Trigonal HgBe7S5Se3 from first principles

This crystal was modelled from CdZn7S5Se3 (P3m1; itself made from ZnS by substitution) by replacing Zn by Be, then replacing Cd by Hg.

How was it computed?
We optimised the atoms and lattice with plane-wave r2SCAN in VASP, keeping the symmetry. We then ran the hybrid HSE06 (VASP) on the result. For comparison we relaxed it with PBEsol (GPAW).

Computing times, on virtual CPUs of a shared Intel Xeon server
Method | k-points | One run
r2SCAN (VASP) | 8×8×1 | not given
PBEsol (GPAW) | 8×8×1 | 2.4 min on 2 CPUs
r2SCAN+rVV10 (VASP) | 8×8×1 | not given
DD-r2SCANH (VASP) | 4×4×1 | not given
HSE06 (VASP) | 4×4×1 | not given
HSE06+BSE (VASP) | 10×10×1 | not given
One run is the wall time to compute the 16-atom cell from scratch, at fixed geometry with those k-points, plus any analysis of its bands, orbitals and charges, which differs between methods. One run of DD-r2SCANH (VASP) leaves out the run for its permittivity. Semilocal runs correct the energies, forces and stresses of HSE06 (VASP) for a coarse k-mesh, and a single run's time leaves them out. The time of a method with +BSE in its name includes its semilocal bands and screening, but not the run whose gap it borrows.

Spin-orbit coupling is left out of the properties listed below, though the crystal holds Hg. The formation energy's elemental references include the S8 molecule. Optical values are for the mean permittivity over polarisations, from direct transitions, broadened by 0.1 eV or more, and lack excitons, local fields and phonons. They have a k-mesh of their own (12×12×2), which can leave them a few per cent off. For HSE06 they come from the transitions of r2SCAN, all moved by the difference between the direct gaps, which can jump by a few tenths of an eV where that gap changes its k-point or its bands. The onset of absorption is not the band gap. In tests on known crystals, it was typically 23% too low in PBEsol and 8% too low in r2SCAN, but 9% too high with the hybrid HSE06. In tests on transparent crystals, the index at 589 nm was typically 11% too high in PBEsol and 6% too high in r2SCAN, and 3 or 4% off with the hybrid HSE06. The HSE06 k-mesh is coarse, which can put its gap about 0.05 eV off.

Where are the atoms?
The crystal is trigonal (P3m1). Its primitive cell in extended XYZ format, in Å:
16
Lattice="3.5914 0 0 -1.7957 3.1102 0 0 0 23.9516" pbc="T T T"
S 0 2.073 14.023
S 0 0 23.664
S 0 0 8.253
S 1.796 1.037 19.771
S 0 2.073 2.465
Be 1.796 1.037 17.691
Be 1.796 1.037 3.128
Be 0 2.073 0.361
Be 0 0 6.15
Be 1.796 1.037 8.919
Be 0 2.073 11.931
Be 0 0 14.687
Se 1.796 1.037 5.352
Se 1.796 1.037 11.142
Se 0 0 16.913
Hg 0 0 21.183

Hg has 4 S at 2.48 to 2.51 Å.

What is known of its stability?
At 0 K, the machine-learned potential SevenNet-0 finds a vibration that is very soft or unstable.

What does the calculation predict?
Property | r2SCAN | HSE06 | PBEsol
Band gap (eV) | 1.46 | 2.07 | 1.16
Formation energy (eV/atom) | −0.925 | n/a | −0.824
Volume per atom (Å³) | 16.72 | n/a | 16.47
Onset of strong absorption (10 per μm), in eV | 4.19 | 4.66 | 3.76
Reflectance at 589 nm (%) | 18.7 | 18.2 | 21.6
Refractive index at 589 nm | 2.52 | 2.49 | 2.73

In r2SCAN the gap is direct; the valence edge is mainly S p; the conduction edge is mainly S p and Hg s. Excitons were added by the Bethe-Salpeter equation (HSE06+BSE, in VASP), on r2SCAN bands moved rigidly to the gap of HSE06. In tests, such excitons' binding energies lay 10 to 90% above those of published calculations. The ions are held still. In a polar crystal their screening weakens the real binding, at times severalfold if it is well under 1 eV. HSE06's gap is often 1 to 3 eV too narrow in a wide-gap crystal, and about 1 eV in a thin film, which puts the excitons too low by as much, and an index up to 15% too high. In HSE06+BSE, the lowest direct exciton's binding energy is 0.37 eV and the lowest bright exciton's energy is 1.71 eV. The binding energy counts from the smallest direct gap, and that exciton is bright.